Relaxed structures: MoPO5

Hydrostatic pressure was applied to MoPO5. The atoms and the lattice relaxed at each pressure.

MoPO5 (C2/c), spin-polarized, unstable to distortion according to a learned potential, relaxed in PBEsol (VASP):
{"group": "C2/c", "cell": {"a": 7.323, "b": 7.536, "c": 7.297, "beta": 118.94}, "sites": [["Mo", "4a", 0, 0, 0], ["O", "4e", 0, 0.0583, 0.75], ["O", "8f", 0.0107, 0.2517, 0.0811], ["O", "8f", 0.1923, 0.4887, 0.3534], ["P", "4e", 0, 0.3683, 0.25]]}

MoPO5 (C2/c), spin-polarized, unstable to distortion according to a learned potential, relaxed in N12 (VASP):
{"group": "C2/c", "cell": {"a": 7.193, "b": 7.695, "c": 7.254, "beta": 118.18}, "sites": [["Mo", "4a", 0, 0, 0], ["O", "4e", 0, 0.0578, 0.75], ["O", "8f", 0.0248, 0.2439, 0.0911], ["O", "8f", 0.1913, 0.4736, 0.3612], ["P", "4e", 0, 0.3582, 0.25]]}

MoPO5 (C2/c), at 2 GPa, spin-polarized, relaxed in r2SCAN (VASP):
{"group": "C2/c", "cell": {"a": 7.412, "b": 7.118, "c": 7.287, "beta": 120.07}, "sites": [["Mo", "4a", 0, 0, 0], ["O", "4e", 0, 0.0635, 0.75], ["O", "8f", 0.0112, 0.2665, 0.4286], ["O", "8f", 0.192, 0.4861, 0.8413], ["P", "4e", 0, 0.3888, 0.25]]}

MoPO5 (C2/c), at 2 GPa, spin-polarized, relaxed in PBEsol (VASP):
{"group": "C2/c", "cell": {"a": 7.4, "b": 7.191, "c": 7.279, "beta": 119.89}, "sites": [["Mo", "4a", 0, 0, 0], ["O", "4e", 0, 0.0615, 0.75], ["O", "8f", 0.008, 0.263, 0.4289], ["O", "8f", 0.1929, 0.4906, 0.843], ["P", "4e", 0, 0.3845, 0.25]]}

MoPO5 (C2/c), at 2 GPa, spin-polarized, relaxed in N12 (VASP):
{"group": "C2/c", "cell": {"a": 7.316, "b": 7.318, "c": 7.24, "beta": 119.34}, "sites": [["Mo", "4a", 0, 0, 0], ["O", "4e", 0, 0.0604, 0.75], ["O", "8f", 0.0019, 0.2568, 0.0786], ["O", "8f", 0.192, 0.4965, 0.3479], ["P", "4e", 0, 0.3764, 0.25]]}

MoPO5 (C2/c), at 4 GPa, spin-polarized, relaxed in r2SCAN (VASP):
{"group": "C2/c", "cell": {"a": 7.416, "b": 6.952, "c": 7.268, "beta": 120.33}, "sites": [["Mo", "4a", 0, 0, 0], ["O", "4e", 0, 0.0656, 0.75], ["O", "8f", 0.017, 0.2717, 0.4318], ["O", "8f", 0.1924, 0.4763, 0.8387], ["P", "4e", 0, 0.3965, 0.25]]}

MoPO5 (C2/c), at 4 GPa, spin-polarized, relaxed in PBEsol (VASP):
{"group": "C2/c", "cell": {"a": 7.415, "b": 6.985, "c": 7.26, "beta": 120.27}, "sites": [["Mo", "4a", 0, 0, 0], ["O", "4e", 0, 0.0641, 0.75], ["O", "8f", 0.0162, 0.2695, 0.4332], ["O", "8f", 0.1933, 0.4783, 0.8389], ["P", "4e", 0, 0.3942, 0.25]]}

MoPO5 (C2/c), at 4 GPa, spin-polarized, relaxed in N12 (VASP):
{"group": "C2/c", "cell": {"a": 7.351, "b": 7.084, "c": 7.221, "beta": 119.89}, "sites": [["Mo", "4a", 0, 0, 0], ["O", "4e", 0, 0.0628, 0.75], ["O", "8f", 0.0088, 0.2643, 0.4271], ["O", "8f", 0.1925, 0.4896, 0.8422], ["P", "4e", 0, 0.3874, 0.25]]}

MoPO5 (C2/c), at 6 GPa, spin-polarized, relaxed in r2SCAN (VASP):
{"group": "C2/c", "cell": {"a": 7.41, "b": 6.823, "c": 7.252, "beta": 120.49}, "sites": [["Mo", "4a", 0, 0, 0], ["O", "4e", 0, 0.0671, 0.75], ["O", "8f", 0.0209, 0.2759, 0.4339], ["O", "8f", 0.1929, 0.4685, 0.8372], ["P", "4e", 0, 0.4027, 0.25]]}

MoPO5 (C2/c), at 6 GPa, spin-polarized, relaxed in PBEsol (VASP):
{"group": "C2/c", "cell": {"a": 7.41, "b": 6.835, "c": 7.241, "beta": 120.44}, "sites": [["Mo", "4a", 0, 0, 0], ["O", "4e", 0, 0.066, 0.75], ["O", "8f", 0.0211, 0.2742, 0.4358], ["O", "8f", 0.1938, 0.4693, 0.837], ["P", "4e", 0, 0.4014, 0.25]]}

MoPO5 (C2/c), at 6 GPa, spin-polarized, relaxed in N12 (VASP):
{"group": "C2/c", "cell": {"a": 7.359, "b": 6.907, "c": 7.204, "beta": 120.19}, "sites": [["Mo", "4a", 0, 0, 0], ["O", "4e", 0, 0.065, 0.75], ["O", "8f", 0.0155, 0.2701, 0.4308], ["O", "8f", 0.1929, 0.4791, 0.8391], ["P", "4e", 0, 0.3958, 0.25]]}

MoPO5 (C2/c), at 8 GPa, spin-polarized, relaxed in r2SCAN (VASP) (doubtful):
{"group": "C2/c", "cell": {"a": 7.399, "b": 6.718, "c": 7.237, "beta": 120.59}, "sites": [["Mo", "4a", 0, 0, 0], ["O", "4e", 0, 0.0683, 0.75], ["O", "8f", 0.0237, 0.2793, 0.4354], ["O", "8f", 0.1933, 0.4621, 0.8363], ["P", "4e", 0, 0.4077, 0.25]]}

MoPO5 (C2/c), at 8 GPa, spin-polarized, relaxed in PBEsol (VASP):
{"group": "C2/c", "cell": {"a": 7.4, "b": 6.715, "c": 7.225, "beta": 120.56}, "sites": [["Mo", "4a", 0, 0, 0], ["O", "4e", 0, 0.0674, 0.75], ["O", "8f", 0.0246, 0.2781, 0.4377], ["O", "8f", 0.1943, 0.462, 0.8359], ["P", "4e", 0, 0.4072, 0.25]]}

MoPO5 (C2/c), at 8 GPa, spin-polarized, relaxed in N12 (VASP):
{"group": "C2/c", "cell": {"a": 7.354, "b": 6.777, "c": 7.187, "beta": 120.35}, "sites": [["Mo", "4a", 0, 0, 0], ["O", "4e", 0, 0.0666, 0.75], ["O", "8f", 0.0196, 0.2742, 0.433], ["O", "8f", 0.1934, 0.4713, 0.8374], ["P", "4e", 0, 0.402, 0.25]]}
